Relaxed structures: BaGaBO3F2

In BaGaBO3F2, one Ba atom in 6 was replaced by Na, Sr or Y. All runs used one cell of 48 atoms, in which the atoms and the lattice relaxed.

BaGaBO3F2 (P63/m), relaxed in r2SCAN+D3(BJ):
{"group": "P6_3/m", "cell": {"a": 4.882, "c": 9.502}, "sites": [["B", "2d", "1/3", "2/3", 0.75], ["Ba", "2b", 0, 0, 0], ["F", "4f", "1/3", "2/3", 0.0444], ["Ga", "2c", "1/3", "2/3", 0.25], ["O", "6h", 0.0653, 0.691, 0.75]]}

Na substituting for Ba in BaGaBO3F2 (P63/m), 1 in 6, spin-polarized, relaxed in r2SCAN:
48
Lattice="7.3413 -4.222 -0.004 -0.0153 -8.4705 -0.0029 0.0033 -0.0033 -9.583" pbc="T T T"
F 7.332 -9.753 -9.16
F 2.514 -9.907 -9.143
F 4.903 -5.631 -9.139
Ga 0.001 -5.663 -7.253
O 6.25 -11.379 -7.204
B 4.889 -11.277 -7.204
O 4.294 -10.042 -7.184
O 6.568 -8.178 -7.179
B 2.459 -7.051 -7.204
O 3.827 -7.139 -7.211
O 1.856 -5.822 -7.23
O 6.752 -5.813 -7.171
Ga 4.911 -5.619 -7.211
O 4.125 -3.935 -7.196
O 1.366 -2.932 -7.217
B 0 -2.825 -7.193
Ga 2.442 -1.416 -7.238
O 1.706 -8.185 -7.127
F 0.024 -5.66 -5.281
F 4.882 -5.631 -5.258
F 2.454 -1.463 -5.264
Ba 0.013 -8.463 -4.807
Ba 4.888 -8.476 -4.808
Ba 2.441 -4.235 -4.794
F 7.313 -7.069 -4.354
F 4.908 -11.286 -4.33
F 2.465 -7.089 -4.34
O 3.522 -5.53 -2.453
O 1.108 -1.329 -2.494
Ga 4.923 -11.305 -2.369
B 2.452 -9.888 -2.411
O 5.972 -9.769 -2.39
O 3.214 -8.752 -2.38
Ga 2.44 -7.06 -2.363
Ga 7.322 -7.02 -2.391
O 0.602 -6.861 -2.442
O 5.467 -6.89 -2.42
B -0.002 -5.639 -2.389
B 4.886 -5.647 -2.425
O 0.759 -4.496 -2.38
O 5.68 -4.533 -2.402
O 3.075 -2.646 -2.389
F 2.545 -6.976 -0.464
F 7.326 -6.972 -0.475
F 4.911 -2.837 -0.446
Na 6.911 -4.483 -0.068
Ba 4.885 -8.461 -0.01
Ba 2.442 -4.22 -0.018

Na substituting for Ba in BaGaBO3F2 (P63/m), 1 in 6, spin-polarized, relaxed in PBEsol:
48
Lattice="7.3219 -4.2123 -0.0016 -0.013 -8.4473 0.0001 0.0022 0.0001 -9.5314" pbc="T T T"
F 2.522 -9.881 -9.101
F 7.312 -9.716 -9.118
F 4.888 -5.62 -9.096
O 6.243 -11.364 -7.153
B 4.878 -11.243 -7.154
O 3.824 -7.14 -7.163
B 2.452 -7.033 -7.154
O 1.865 -5.791 -7.187
Ga 0.004 -5.645 -7.207
Ga 4.893 -5.603 -7.163
O 4.095 -3.918 -7.154
O 1.365 -2.938 -7.182
Ga 2.437 -1.41 -7.193
O 4.298 -9.997 -7.134
O 1.681 -8.161 -7.075
O 6.53 -8.153 -7.131
O 6.741 -5.784 -7.108
B -0.003 -2.815 -7.145
F 0.03 -5.643 -5.231
F 4.858 -5.61 -5.205
F 2.444 -1.467 -5.217
Ba 4.876 -8.451 -4.775
Ba 0.014 -8.436 -4.775
Ba 2.433 -4.225 -4.769
F 4.895 -11.243 -4.324
F 2.462 -7.075 -4.332
F 7.291 -7.059 -4.347
O 1.094 -1.307 -2.488
Ga 4.906 -11.269 -2.36
O 5.953 -9.724 -2.373
O 3.226 -8.733 -2.364
Ga 2.436 -7.042 -2.351
Ga 7.306 -7.007 -2.38
O 0.591 -6.859 -2.431
O 5.444 -6.881 -2.407
B 0.002 -5.625 -2.379
B 4.873 -5.629 -2.419
O 3.506 -5.498 -2.445
O 0.781 -4.49 -2.372
O 5.679 -4.518 -2.402
O 3.049 -2.656 -2.382
B 2.456 -1.415 -2.401
F 7.312 -6.969 -0.459
F 2.548 -6.952 -0.446
F 4.888 -2.826 -0.434
Na 6.906 -4.45 -0.075
Ba 4.874 -8.438 -0.005
Ba 2.437 -4.209 -0.017

Na substituting for Ba in BaGaBO3F2 (P63/m), 1 in 6, spin-polarized, relaxed in r2SCAN+D3(BJ):
48
Lattice="7.3203 -4.2127 -0.0036 -0.0133 -8.4484 -0.0013 0.004 -0.0014 -9.488" pbc="T T T"
F 2.493 -9.877 -9.075
F 4.894 -5.614 -9.07
F -0.005 -5.529 -9.086
O 1.854 -5.799 -7.154
Ga 0 -5.65 -7.185
Ga 2.432 -1.408 -7.173
O 6.236 -11.36 -7.143
B 4.875 -11.251 -7.14
O 4.285 -10.015 -7.122
O 1.691 -8.16 -7.073
O 6.546 -8.157 -7.115
O 3.817 -7.125 -7.142
B 2.45 -7.03 -7.138
O 6.741 -5.794 -7.112
Ga 4.901 -5.606 -7.145
O 4.106 -3.928 -7.127
O 1.367 -2.93 -7.143
B 0.003 -2.817 -7.128
F 0.015 -5.645 -5.216
F 4.876 -5.62 -5.195
F 2.449 -1.445 -5.203
Ba 4.875 -8.453 -4.759
Ba 0.011 -8.441 -4.758
Ba 2.434 -4.223 -4.75
F 4.893 -11.263 -4.298
F 2.455 -7.062 -4.304
F 7.299 -7.044 -4.32
O 1.103 -1.316 -2.452
B 2.447 -9.86 -2.379
O 5.952 -9.739 -2.367
O 3.214 -8.728 -2.356
Ga 7.304 -7.001 -2.36
O 5.45 -6.877 -2.391
O 0.594 -6.849 -2.407
B -0.002 -5.624 -2.362
B 4.874 -5.633 -2.39
O 3.511 -5.513 -2.413
O 0.762 -4.485 -2.358
O 5.671 -4.523 -2.372
O 3.063 -2.642 -2.365
Ga 4.912 -11.279 -2.34
Ga 2.431 -7.042 -2.332
F 2.525 -6.97 -0.434
F 7.308 -6.965 -0.447
F 4.896 -2.825 -0.423
Ba 4.872 -8.441 -0.01
Na 6.94 -4.457 -0.035
Ba 2.438 -4.212 -0.017

Sr substituting for Ba in BaGaBO3F2 (P63/m), 1 in 6, relaxed in r2SCAN:
{"group": "P-3", "cell": {"a": 8.451, "c": 9.499}, "sites": [["B", "6g", 0.0017, 0.3341, 0.2465], ["Ba", "1b", 0, 0, 0.5], ["Ba", "2d", "1/3", "2/3", 0.001], ["Ba", "2d", "1/3", "2/3", 0.4996], ["F", "6g", 0.001, 0.6735, 0.0417], ["F", "6g", 0.0042, 0.3342, 0.5468], ["Ga", "6g", 0.0012, 0.3322, 0.7528], ["O", "6g", 0.0786, 0.8529, 0.755], ["O", "6g", 0.1043, 0.5847, 0.7536], ["O", "6g", 0.1885, 0.4398, 0.2496], ["Sr", "1a", 0, 0, 0]]}

Sr substituting for Ba in BaGaBO3F2 (P63/m), 1 in 6, relaxed in PBEsol:
{"group": "P-3", "cell": {"a": 8.425, "c": 9.431}, "sites": [["B", "6g", 0.0016, 0.3339, 0.2465], ["Ba", "1b", 0, 0, 0.5], ["Ba", "2d", "1/3", "2/3", 0.0007], ["Ba", "2d", "1/3", "2/3", 0.4993], ["F", "6g", 0.0009, 0.6726, 0.0399], ["F", "6g", 0.0044, 0.3342, 0.5447], ["Ga", "6g", 0.0012, 0.3324, 0.7527], ["O", "6g", 0.077, 0.854, 0.7551], ["O", "6g", 0.1071, 0.5867, 0.7532], ["O", "6g", 0.1894, 0.4424, 0.2495], ["Sr", "1a", 0, 0, 0]]}

Sr substituting for Ba in BaGaBO3F2 (P63/m), 1 in 6, relaxed in r2SCAN+D3(BJ):
{"group": "P-3", "cell": {"a": 8.428, "c": 9.427}, "sites": [["B", "6g", 0.0017, 0.334, 0.2465], ["Ba", "1b", 0, 0, 0.5], ["Ba", "2d", "1/3", "2/3", 0.0005], ["Ba", "2d", "1/3", "2/3", 0.4991], ["F", "6g", 0.001, 0.6734, 0.0405], ["F", "6g", 0.0042, 0.3341, 0.5455], ["Ga", "6g", 0.0012, 0.3322, 0.7528], ["O", "6g", 0.0781, 0.8533, 0.7552], ["O", "6g", 0.105, 0.5853, 0.7535], ["O", "6g", 0.1888, 0.4406, 0.2496], ["Sr", "1a", 0, 0, 0]]}

Y substituting for Ba in BaGaBO3F2 (P63/m), 1 in 6, relaxed in r2SCAN:
48
Lattice="7.362 -4.1869 -0.0073 -0.0132 -8.3966 -0.0025 0.008 -0.0028 -9.664" pbc="T T T"
F 0.056 -5.779 -9.252
Y 0.015 -8.187 -9.248
F 4.633 -5.772 -9.222
F 2.715 -1.545 -9.23
O 1.601 -8.135 -7.451
O 6.76 -5.641 -7.478
O 6.33 -11.331 -7.351
O 6.559 -8.008 -7.446
B 0.001 -2.706 -7.414
B 4.943 -11.211 -7.272
Ga 2.531 -9.798 -7.285
B 2.406 -7.007 -7.277
Ga 4.863 -5.66 -7.282
O 4.153 -3.921 -7.273
O 1.357 -2.85 -7.312
O 4.405 -9.957 -7.205
Ga 7.34 -9.703 -7.241
O 3.755 -7.183 -7.18
O 1.847 -5.758 -7.224
F 2.447 -9.744 -5.346
F 7.299 -9.715 -5.309
F 4.958 -5.622 -5.333
Ba 7.357 -4.199 -4.858
Ba 4.897 -8.369 -4.784
Ba 2.446 -4.173 -4.8
F 4.9 -11.135 -4.403
F 2.408 -6.969 -4.389
F 7.31 -7.018 -4.369
O 1.225 -1.286 -2.664
O 5.64 -4.574 -2.614
O 0.525 -6.742 -2.476
Ga 5.007 -11.25 -2.438
B 2.551 -9.807 -2.45
O 3.306 -8.659 -2.427
Ga 2.344 -7.069 -2.422
Ga 7.344 -6.813 -2.391
B 4.855 -5.675 -2.395
B 7.305 -9.699 -2.317
O 5.932 -9.649 -2.328
O 5.486 -6.89 -2.328
O 3.481 -5.587 -2.277
O 3.172 -2.641 -2.279
O 0.682 -4.355 -2.143
F 2.016 -7.378 -0.409
F 5.4 -3.159 -0.383
F -0.001 -1.874 -0.444
Ba 4.849 -8.42 -0.055
Ba 2.492 -4.209 -0.004

Y substituting for Ba in BaGaBO3F2 (P63/m), 1 in 6, relaxed in PBEsol:
48
Lattice="7.3472 -4.1755 -0.0098 -0.0131 -8.3737 -0.0033 0.0108 -0.0038 -9.5974" pbc="T T T"
Y 0.018 -8.151 -9.178
F 0.065 -5.763 -9.201
F 4.585 -5.781 -9.174
F 2.758 -1.573 -9.183
O 1.588 -8.115 -7.392
O 6.527 -7.979 -7.416
B 7.347 -6.869 -7.387
O 6.752 -5.609 -7.428
O 6.332 -11.308 -7.29
O 1.358 -2.86 -7.28
B 4.942 -11.175 -7.214
Ga 2.535 -9.78 -7.233
Ga 7.332 -9.666 -7.193
B 2.404 -6.991 -7.217
O 1.861 -5.73 -7.172
Ga 4.849 -5.645 -7.229
O 4.133 -3.901 -7.222
O 4.418 -9.911 -7.143
O 3.755 -7.186 -7.115
F 2.44 -9.74 -5.289
F 7.291 -9.667 -5.257
F 4.946 -5.606 -5.274
Ba 4.892 -8.346 -4.752
Ba 2.441 -4.164 -4.767
Ba 7.341 -4.193 -4.825
F 4.906 -11.096 -4.398
F 2.39 -6.952 -4.385
F 7.291 -6.996 -4.359
O 1.217 -1.261 -2.655
O 5.646 -4.567 -2.61
O 0.507 -6.737 -2.457
Ga 5 -11.218 -2.429
B 2.547 -9.782 -2.449
O 3.319 -8.64 -2.424
Ga 2.335 -7.053 -2.415
Ga 7.328 -6.789 -2.377
B 4.843 -5.659 -2.387
B 7.29 -9.67 -2.292
O 5.913 -9.603 -2.298
O 5.463 -6.884 -2.305
O 3.464 -5.554 -2.277
O 3.152 -2.652 -2.284
O 0.699 -4.343 -2.121
F 2.006 -7.386 -0.396
F 5.395 -3.17 -0.367
F 0.002 -1.836 -0.428
Ba 4.823 -8.396 -0.053
Ba 2.5 -4.197 -0.008

Y substituting for Ba in BaGaBO3F2 (P63/m), 1 in 6, relaxed in r2SCAN+D3(BJ):
48
Lattice="7.3432 -4.1753 -0.006 -0.013 -8.3732 -0.0052 0.0046 -0.0059 -9.5624" pbc="T T T"
Y 0.012 -8.168 -9.176
F 0.05 -5.753 -9.172
F 2.682 -1.531 -9.153
F 4.64 -5.742 -9.145
O 1.584 -8.112 -7.369
O 6.53 -7.983 -7.351
O 6.745 -5.619 -7.387
O 6.312 -11.306 -7.278
B 7.341 -6.873 -7.332
B 4.927 -11.181 -7.203
Ga 2.519 -9.771 -7.212
Ga 7.317 -9.677 -7.161
B 2.394 -6.988 -7.206
O 1.843 -5.738 -7.152
Ga 4.849 -5.645 -7.204
O 4.132 -3.91 -7.193
O 1.352 -2.85 -7.229
O 4.392 -9.927 -7.146
O 3.743 -7.17 -7.118
F 2.45 -9.719 -5.276
F 4.931 -5.613 -5.257
F 7.28 -9.698 -5.229
Ba 7.337 -4.189 -4.811
Ba 4.887 -8.349 -4.739
Ba 2.438 -4.165 -4.747
F 4.891 -11.121 -4.376
F 2.384 -6.956 -4.356
F 7.298 -6.989 -4.346
O 5.643 -4.563 -2.561
O 1.215 -1.273 -2.62
B 2.543 -9.78 -2.424
O 3.302 -8.638 -2.402
Ga 2.34 -7.05 -2.396
Ga 7.327 -6.802 -2.368
O 0.515 -6.748 -2.417
B 4.847 -5.66 -2.372
Ga 5.004 -2.847 -2.408
B 7.287 -9.683 -2.295
O 5.916 -9.621 -2.316
O 5.47 -6.879 -2.315
O 3.473 -5.565 -2.269
O 3.156 -2.64 -2.265
O 0.692 -4.356 -2.147
F 2.04 -7.333 -0.385
F 7.338 -6.083 -0.429
F 5.367 -3.127 -0.364
Ba 4.842 -8.395 -0.05
Ba 2.481 -4.198 -0.003
